Computed properties of Zr5In (Cmmm)

This crystal was built from Ta5In (Cmmm) by replacing Ta by Zr.

How was it computed?
Structure relaxed by r2SCAN in our DFT code. Relaxed separately: PBEsol (our DFT code).

Computing times, on virtual CPUs of a shared AMD EPYC server
Method | k-points | One run
r2SCAN (our DFT code) | 8×8×10 | 74 s on 1 CPU
PBEsol (our DFT code) | 8×8×10 | 46 s on 1 CPU
revTPSS (VASP) | 8×8×10 | not given
HSE06 (our DFT code) | 7×7×8 | 60 s on 6 CPUs
One run is the wall time to compute the 6-atom cell from scratch, at fixed geometry with those k-points, plus any analysis of its bands, orbitals and charges, which differs between methods.

The cell's proportions changed by 34% as it relaxed. The plasma energy is the unscreened one, from the bands' slopes on the Fermi surface, which was sampled on a fine grid of its own, and not on the k-mesh. It is not the plasmon's energy, which is shifted by transitions between bands. Among metals that have been measured, Drude fits to optical data mostly come within 10% of such values for simple and noble metals. They are up to about 40% lower for transition metals and their compounds, and lower still for strongly correlated ones. The mean over directions is a root mean square. The resistivity is only the part that phonons cause in a perfect, ordered crystal, by the Boltzmann equation with harmonic phonons and no thermal expansion. In tests, half of 74 compounds measured 1.1 to 2 times r2SCAN's value, or 1.2 to 2.1 times PBEsol's, in part from their defects. A quarter measured more, carbides often several times as much, and a few about a third less than was computed. With a mean free path under about 3 nm a real metal's resistivity begins to saturate. That is left out, and may be why PBEsol puts titanium's and vanadium's about 25% high. Vanadium's is 60% high in r2SCAN, which makes its coupling too strong. The mean over directions is the inverse of the mean conductivity, and is near a polycrystal's value.

Where are the atoms?
The crystal is orthorhombic (Cmmm). Its primitive cell in extended XYZ format, in Å:
6
Lattice="2.2368 -6.886 0 2.2368 6.886 0 0 0 4.4351" pbc="T T T"
In 2.237 0 2.218
Zr 0 0 0
Zr 2.237 -2.282 0
Zr 2.237 2.282 0
Zr 2.237 -4.597 2.218
Zr 2.237 4.597 2.218

What is known of its stability?
At 0 K, r2SCAN finds no imaginary vibration in a supercell of 162 atoms.

What does the calculation predict?
Formation energy (eV/atom): r2SCAN gives −0.180, PBEsol gives −0.176
Volume per atom (Å³): r2SCAN gives 22.77, PBEsol gives 21.85
Resistivity from phonons at 300 K (mean over directions), in μΩ cm: r2SCAN gives 99.5, PBEsol gives 92.3
Drude plasma energy (mean over directions), in eV: r2SCAN gives 3.28, PBEsol gives 3.37

It has no band gap in r2SCAN, and the states at the Fermi level are mainly Zr d. It has none in HSE06 either.